Relaxed structures: CoRh2O4

Hydrostatic pressure was applied to CoRh2O4. The atoms and the lattice relaxed at each pressure.

CoRh2O4 (Fd-3m), spin-polarized, relaxed in PBE (Quantum ESPRESSO):
{"group": "Fd-3m", "origin": 2, "cell": {"a": 8.556}, "sites": [["Co", "8b", 0.125, 0.125, 0.625], ["O", "32e", 0.0088, 0.0088, 0.2412], ["Rh", "16c", 0, 0, 0]]}

CoRh2O4 (Fd-3m), at 2 GPa, spin-polarized, relaxed in PBE (Quantum ESPRESSO):
{"group": "Fd-3m", "origin": 2, "cell": {"a": 8.526}, "sites": [["Co", "8b", 0.125, 0.125, 0.625], ["O", "32e", 0.0085, 0.0085, 0.2415], ["Rh", "16c", 0, 0, 0]]}

CoRh2O4 (Fd-3m), at 4 GPa, spin-polarized, relaxed in PBE (Quantum ESPRESSO):
{"group": "Fd-3m", "origin": 2, "cell": {"a": 8.497}, "sites": [["Co", "8b", 0.125, 0.125, 0.625], ["O", "32e", 0.0083, 0.0083, 0.2417], ["Rh", "16c", 0, 0, 0]]}

CoRh2O4 (Fd-3m), at 6 GPa, spin-polarized, relaxed in PBE (Quantum ESPRESSO):
{"group": "Fd-3m", "origin": 2, "cell": {"a": 8.469}, "sites": [["Co", "8b", 0.125, 0.125, 0.625], ["O", "32e", 0.008, 0.008, 0.242], ["Rh", "16c", 0, 0, 0]]}
